Monoclinic PbSi5Ge5C from first principles

PbSi5Ge5C was built from SnSi5Ge6 (Cm; itself made from SiGe by substitution) by replacing 16.7% of the Ge by C in an ordered pattern, then replacing Sn by Pb.

Method
We optimised the atoms and lattice with plane-wave PBEsol in GPAW, keeping the symmetry. We then ran LAK (VASP) on the result. For comparison we relaxed it with the machine-learned potential PET-OMAD-S.

Computing times, on virtual CPUs of a shared server
Method | k-points | One run
PBEsol (GPAW) | 8×8×3 | 4.3 min on 8 CPUs
LAK (VASP) | 8×8×3 | not given
PET-OMAD-S | n/a | under 1 s on 1 CPU
One run is the wall time to compute the 12-atom cell from scratch, at fixed geometry with those k-points, plus any analysis of its bands, orbitals and charges, which differs between methods.

Spin-orbit coupling is left out of the properties listed below, though the crystal holds Pb. The formation energy's elemental references include diamond-cubic C.

Structure
data_PbSi5Ge5C
_symmetry_space_group_name_H-M 'Cm'
_symmetry_Int_Tables_number 8
_cell_length_a 12.774
_cell_length_b 3.899
_cell_length_c 11.002
_cell_angle_alpha 90
_cell_angle_beta 115.15
_cell_angle_gamma 90
loop_
_atom_site_label
_atom_site_fract_x
_atom_site_fract_y
_atom_site_fract_z
Si1 0.0193 0 0.0238
Si2 0.0056 0 0.5012
Si3 0.3414 0 0.6759
Si4 0.6739 0 0.839
Si5 0.3023 0 0.1605
C1 0.1615 0 0.1786
Ge1 0.8417 0 0.5497
Ge2 0.1712 0 0.7119
Ge3 0.5083 0 0.8895
Ge4 0.8384 0 0.0533
Ge5 0.4768 0 0.3651
Pb1 0.6595 0 0.3015

Properties
Property | Method and value
Band gap (eV) | PBEsol gives 0.00, LAK gives 0.35
Formation energy (eV/atom) | PBEsol gives 0.179, PET-OMAD-S gives 0.172
Volume per atom (Å³) | PBEsol gives 20.67, PET-OMAD-S gives 20.52
Bulk modulus (GPa) | PET-OMAD-S gives 77

It has no band gap in PBEsol.

Stability
At 0 K, PET-OMAD-S finds no imaginary vibration in a supercell of 48 atoms. In PBEsol it is unstable against its elements.